Computed properties of WReTe4 (Cm)

WReTe4 was built from WMoTe4 (Cm; itself made from MoS2 by substitution) by replacing Mo by Re.

How was it computed?
We optimised the atoms and lattice with plane-wave rev-vdW-DF2 in VASP, keeping the symmetry.

Computing times, on virtual CPUs of a shared server
Method | k-points | One run
rev-vdW-DF2 (VASP) | 10×6×10 | 2.4 min on 12 CPUs
r2SCAN (VASP) | 10×6×10 | 5.4 min on 8 CPUs
One run is the wall time to compute the 6-atom cell from scratch, at fixed geometry with those k-points, plus any analysis of its bands, orbitals and charges, which differs between methods.

A machine-learned potential finds that this structure, once disturbed, distorts and gains at least 11 meV per atom. The density of states is a broadened average over interpolated bands, and can be 20% or more from the value at the Fermi level itself.

Where are the atoms?
The crystal is monoclinic (Cm). Its primitive cell in POSCAR format:
WReTe4
1.0
3.4061 0 0
0 -1.0291 -6.1692
-1.703 7.4234 0.1169
Re Te W
1 4 1
Direct
0.0007 0.0588 0.0015
0.8615 0.2743 0.7231
0.1387 0.3965 0.2774
0.3903 0.7804 0.7805
0.6107 0.8734 0.2214
0.5001 0.4505 0.0001

What does the calculation predict?
Method | Formation energy (eV/atom) | Volume per atom (Å³) | Density of states at E_F (states/eV per atom)
rev-vdW-DF2 | 0.059 | 25.93 | 0.37

It has no band gap in rev-vdW-DF2, and the states at the Fermi level are mainly Re d and W d. In Quantum ESPRESSO, rev-vdW-DF2 gives a formation energy of 0.100 eV/atom.

What is known of its stability?
In rev-vdW-DF2 it is unstable against its elements.